Relaxed structures: BiAlO3

In BiAlO3, one Bi atom in 8 was replaced by Cu or Pt. All runs used one cell of 40 atoms, in which the atoms and the lattice relaxed.

BiAlO3 (R3c), relaxed in r2SCAN+rVV10:
{"group": "R3c", "cell": {"a": 5.356, "c": 13.272}, "sites": [["Al", "6a", 0, 0, 0.2215], ["Bi", "6a", 0, 0, 0.4955], ["O", "18b", 0.1326, 0.3442, 0.2931]]}

Cu substituting for Bi in BiAlO3 (R3c), 1 in 8, spin-polarized, relaxed in HSE06 (doubtful: the result may have an error that comes from the set-up or the analysis):
40
Lattice="5.2685 -3.0662 4.3989 5.4118 3.1249 -4.5307 -0.0203 6.1429 4.4305" pbc="T T T"
Bi 7.972 1.612 -2.274
Bi 5.395 6.162 -2.287
Bi 2.827 1.562 -2.247
O 5.468 1.53 -1.77
O 6.607 4.126 -1.765
O 3.846 3.736 -1.693
Al 5.349 3.115 -0.808
Bi 7.981 4.684 -0.071
Bi 5.459 0.033 -0.044
O 9.585 2.119 0.438
O 6.731 2.458 0.415
O 6.819 6.775 0.367
O 2.136 -0.013 0.473
O 7.813 -0.036 0.483
O 4.135 2.129 0.528
O 5.186 4.552 0.481
O 4.03 7.045 0.487
O 1.421 2.648 0.57
Al 2.613 1.542 1.448
Al 8.072 1.563 1.354
Al 5.376 6.174 1.379
Bi 5.35 3.058 2.174
O 8.183 3.095 2.614
O 1.26 5.24 2.635
O 6.646 5.384 2.644
O 5.594 -1.597 2.736
O 3.755 0.503 2.694
O 6.519 1.007 2.707
O 2.904 2.986 2.788
O 3.991 5.529 2.761
O 9.452 5.696 2.765
Al 8.094 4.701 3.619
Al 5.275 -0.01 3.703
Al 2.668 4.609 3.699
Bi 7.934 1.629 4.369
O 6.693 3.763 4.844
O 4.977 1.529 4.912
O 3.938 4.133 5.043
Al 5.269 3.113 5.833
Cu 5.553 3.08 8.435

Cu substituting for Bi in BiAlO3 (R3c), 1 in 8, spin-polarized, relaxed in PBEsol (doubtful: the result may have an error that comes from the set-up or the analysis):
40
Lattice="5.309 -3.0832 4.4067 5.3601 3.1177 -4.4445 0.0043 6.126 4.3734" pbc="T T T"
Bi 5.378 6.168 -2.152
Bi 2.781 1.571 -2.115
Bi 7.942 1.589 -2.107
O 5.521 1.496 -1.701
O 3.801 3.647 -1.653
O 6.576 4.14 -1.7
Al 5.339 3.081 -0.746
Bi 5.392 0.002 0.104
Bi 2.66 4.673 0.08
Bi 7.935 4.666 0.074
O 6.812 2.514 0.436
O 6.799 6.706 0.38
O 7.727 -0.062 0.534
O 2.122 -0.01 0.48
O 9.69 1.908 0.465
O 4.19 2.047 0.533
O 1.49 2.662 0.504
O 5.111 4.534 0.499
O 4.044 7.089 0.484
Al 8.08 1.524 1.422
Al 5.348 6.17 1.415
Al 2.625 1.524 1.465
Bi 5.342 3.096 2.298
O 8.325 3.07 2.594
O 1.198 5.203 2.618
O 6.618 5.252 2.614
O 5.674 -1.543 2.652
O 3.778 0.465 2.695
O 6.543 1.063 2.706
O 2.951 2.995 2.725
O 3.961 5.549 2.735
O 9.371 5.741 2.773
Al 8.082 4.653 3.648
Al 5.325 -0.025 3.69
Al 2.624 4.611 3.684
O 6.726 3.643 4.751
O 4.982 1.46 4.905
O 3.985 4.112 4.966
Al 5.303 3.079 5.821
Cu 5.513 3.19 8.449

Cu substituting for Bi in BiAlO3 (R3c), 1 in 8, spin-polarized, relaxed in r2SCAN (doubtful: the result may have an error that comes from the set-up or the analysis):
40
Lattice="5.3069 -3.0821 4.4227 5.3805 3.1245 -4.4821 0 6.1334 4.4011" pbc="T T T"
Bi 2.798 1.568 -2.183
Bi 7.978 1.616 -2.181
Bi 5.378 6.159 -2.211
O 5.518 1.506 -1.715
O 3.838 3.685 -1.682
O 6.609 4.119 -1.722
Al 5.353 3.097 -0.772
Bi 5.42 0.021 0.036
Bi 2.664 4.65 0.029
Bi 7.959 4.693 0.014
O 6.837 6.732 0.408
O 7.756 -0.053 0.522
O 2.149 -0.012 0.487
O 9.669 1.958 0.458
O 4.165 2.106 0.531
O 6.782 2.492 0.457
O 1.462 2.645 0.528
O 5.163 4.557 0.492
O 4.084 7.133 0.482
Al 8.086 1.531 1.409
Al 5.37 6.184 1.406
Al 2.627 1.534 1.46
Bi 5.356 3.085 2.239
O 8.294 3.075 2.622
O 5.636 -1.578 2.711
O 3.8 0.495 2.7
O 6.562 1.03 2.732
O 1.186 5.215 2.67
O 6.614 5.278 2.659
O 3.957 5.555 2.735
O 2.916 2.998 2.757
O 9.387 5.728 2.767
Al 5.32 -0.021 3.707
Al 2.637 4.62 3.696
Al 8.097 4.666 3.655
O 6.763 3.667 4.841
O 5.004 1.468 4.938
O 3.995 4.111 4.995
Al 5.308 3.08 5.847
Cu 5.495 3.163 8.477

Cu substituting for Bi in BiAlO3 (R3c), 1 in 8, spin-polarized, relaxed in r2SCAN+rVV10 (doubtful: the result may have an error that comes from the set-up or the analysis):
40
Lattice="5.299 -3.0751 4.404 5.3558 3.1113 -4.4471 0.0031 6.1163 4.3765" pbc="T T T"
Bi 5.355 6.137 -2.166
Bi 2.791 1.566 -2.145
Bi 7.95 1.604 -2.135
O 5.503 1.498 -1.699
O 3.822 3.666 -1.666
O 6.586 4.108 -1.703
Al 5.336 3.083 -0.755
Bi 7.928 4.673 0.049
Bi 5.396 0.018 0.069
Bi 2.653 4.628 0.058
O 6.814 6.704 0.41
O 7.723 -0.057 0.527
O 2.137 -0.011 0.482
O 9.653 1.92 0.461
O 4.157 2.091 0.528
O 6.771 2.488 0.454
O 1.466 2.639 0.516
O 5.14 4.542 0.495
O 4.08 7.126 0.478
Al 8.06 1.522 1.416
Al 5.349 6.166 1.41
Al 2.62 1.526 1.457
Bi 5.334 3.082 2.26
O 8.284 3.066 2.605
O 6.591 5.251 2.646
O 5.632 -1.572 2.69
O 3.796 0.487 2.684
O 6.549 1.032 2.718
O 2.916 2.993 2.735
O 1.174 5.195 2.654
O 3.942 5.542 2.718
O 9.348 5.715 2.757
Al 8.068 4.644 3.646
Al 5.313 -0.023 3.692
Al 2.625 4.609 3.68
O 6.75 3.643 4.805
O 4.993 1.456 4.911
O 3.992 4.099 4.963
Al 5.3 3.067 5.818
Cu 5.471 3.163 8.448

Pt substituting for Bi in BiAlO3 (R3c), 1 in 8, spin-polarized, relaxed in HSE06 (doubtful: the result may have an error that comes from the set-up or the analysis):
40
Lattice="5.2877 -3.07 4.3871 5.3504 3.0657 -4.466 -0.0349 6.231 4.4932" pbc="T T T"
Bi 7.953 1.547 -2.219
Bi 2.773 1.599 -2.153
Bi 5.301 6.11 -2.16
O 5.549 1.516 -1.684
O 3.874 3.801 -1.674
O 6.589 4.144 -1.631
Al 5.32 3.124 -0.737
Bi 5.388 0.085 0.033
Bi 2.611 4.603 0.061
O 2.039 -0.075 0.543
O 7.749 -0.009 0.466
O 4.026 2.167 0.497
O 9.383 2.308 0.503
O 6.624 2.488 0.532
O 1.342 2.625 0.639
O 5.051 4.607 0.598
O 6.891 6.678 0.563
O 4.249 7.393 0.551
Al 7.976 1.561 1.431
Al 2.563 1.526 1.487
Al 5.345 6.213 1.516
Bi 5.295 3.086 2.257
O 3.808 0.533 2.639
O 1.192 5.122 2.643
O 6.571 0.885 2.721
O 2.947 3.039 2.828
O 8.068 3.091 2.779
O 6.428 5.3 2.815
O 3.84 5.745 2.801
O 9.208 5.668 2.75
O 5.632 -1.736 2.858
Al 5.278 -0.057 3.704
Al 2.624 4.654 3.74
Al 7.932 4.695 3.732
Bi 2.7 1.568 4.508
O 5.051 1.652 4.85
O 6.86 3.805 5.042
O 4.041 4.261 5.053
Al 5.334 3.162 5.876
Pt 5.252 2.927 8.593

Pt substituting for Bi in BiAlO3 (R3c), 1 in 8, spin-polarized, relaxed in PBEsol (doubtful: the result may have an error that comes from the set-up or the analysis):
40
Lattice="5.2996 -3.0787 4.3761 5.3525 3.0732 -4.4437 -0.0312 6.2088 4.4495" pbc="T T T"
Bi 2.771 1.624 -2.077
Bi 7.956 1.554 -2.139
Bi 5.296 6.064 -2.089
O 5.588 1.507 -1.686
O 3.888 3.792 -1.695
O 6.595 4.151 -1.62
Al 5.314 3.112 -0.718
Bi 5.378 0.098 0.11
Bi 2.621 4.608 0.133
Bi 8.055 4.618 0.092
O 7.751 0.005 0.429
O 4.022 2.114 0.425
O 2.014 -0.083 0.529
O 9.394 2.308 0.485
O 6.645 2.513 0.524
O 6.898 6.638 0.527
O 4.261 7.391 0.512
O 1.351 2.634 0.624
O 5.01 4.601 0.576
Al 7.988 1.556 1.436
Al 2.578 1.527 1.479
Al 5.342 6.208 1.508
Bi 5.343 3.092 2.338
O 3.821 0.495 2.58
O 1.188 5.071 2.584
O 6.579 0.877 2.672
O 9.215 5.659 2.692
O 5.67 -1.737 2.845
O 2.982 3.025 2.777
O 8.097 3.076 2.753
O 6.421 5.23 2.769
O 3.823 5.752 2.76
Al 5.293 -0.043 3.696
Al 2.623 4.635 3.717
Al 7.952 4.684 3.716
O 5.062 1.665 4.744
O 6.884 3.764 5.001
O 4.063 4.257 4.995
Al 5.34 3.138 5.833
Pt 5.266 2.902 8.542

Pt substituting for Bi in BiAlO3 (R3c), 1 in 8, spin-polarized, relaxed in r2SCAN (doubtful: the result may have an error that comes from the set-up or the analysis):
40
Lattice="5.3025 -3.0783 4.3902 5.3631 3.0763 -4.4648 -0.032 6.2261 4.4774" pbc="T T T"
Bi 7.977 1.563 -2.19
Bi 2.771 1.607 -2.127
Bi 5.318 6.103 -2.141
O 5.574 1.514 -1.69
O 3.887 3.795 -1.687
O 6.607 4.147 -1.636
Al 5.332 3.122 -0.737
Bi 5.393 0.088 0.062
Bi 2.626 4.611 0.084
Bi 8.063 4.647 0.062
O 2.058 -0.072 0.535
O 7.764 -0.006 0.456
O 4.04 2.152 0.474
O 9.412 2.302 0.497
O 6.65 2.5 0.528
O 6.901 6.682 0.539
O 4.249 7.389 0.536
O 1.353 2.628 0.629
O 5.055 4.613 0.582
Al 8.001 1.56 1.433
Al 2.581 1.532 1.485
Al 5.358 6.222 1.509
Bi 5.329 3.1 2.285
O 3.823 0.52 2.624
O 1.198 5.116 2.62
O 6.588 0.887 2.71
O 9.228 5.667 2.729
O 2.96 3.036 2.809
O 8.099 3.088 2.77
O 6.446 5.279 2.79
O 3.847 5.743 2.784
O 5.645 -1.73 2.852
Al 5.292 -0.047 3.709
Al 2.628 4.654 3.73
Al 7.955 4.694 3.727
O 5.062 1.648 4.824
O 6.872 3.792 5.023
O 4.054 4.25 5.034
Al 5.347 3.15 5.865
Pt 5.262 2.925 8.594

Pt substituting for Bi in BiAlO3 (R3c), 1 in 8, spin-polarized, relaxed in r2SCAN+rVV10 (doubtful: the result may have an error that comes from the set-up or the analysis):
40
Lattice="5.2912 -3.0722 4.3711 5.3494 3.0712 -4.442 -0.03 6.1979 4.4445" pbc="T T T"
Bi 7.958 1.565 -2.157
Bi 2.761 1.61 -2.095
Bi 5.303 6.067 -2.113
O 5.569 1.507 -1.685
O 3.887 3.784 -1.692
O 6.596 4.133 -1.628
Al 5.317 3.109 -0.73
Bi 5.378 0.093 0.088
Bi 2.624 4.596 0.105
Bi 8.042 4.634 0.078
O 7.746 -0.002 0.443
O 4.024 2.136 0.446
O 2.047 -0.073 0.529
O 9.388 2.297 0.487
O 6.634 2.493 0.524
O 6.884 6.652 0.524
O 4.239 7.363 0.521
O 1.349 2.62 0.624
O 5.036 4.596 0.571
Al 7.983 1.555 1.428
Al 2.58 1.527 1.476
Al 5.343 6.201 1.498
Bi 5.331 3.095 2.301
O 3.822 0.51 2.589
O 1.193 5.086 2.591
O 6.579 0.875 2.687
O 9.206 5.642 2.696
O 5.634 -1.725 2.838
O 2.96 3.02 2.783
O 8.082 3.071 2.751
O 6.428 5.243 2.763
O 3.834 5.724 2.757
Al 5.282 -0.042 3.691
Al 2.621 4.634 3.706
Al 7.94 4.674 3.705
O 5.052 1.646 4.769
O 6.858 3.77 4.99
O 4.047 4.232 4.995
Al 5.333 3.131 5.828
Pt 5.249 2.907 8.547
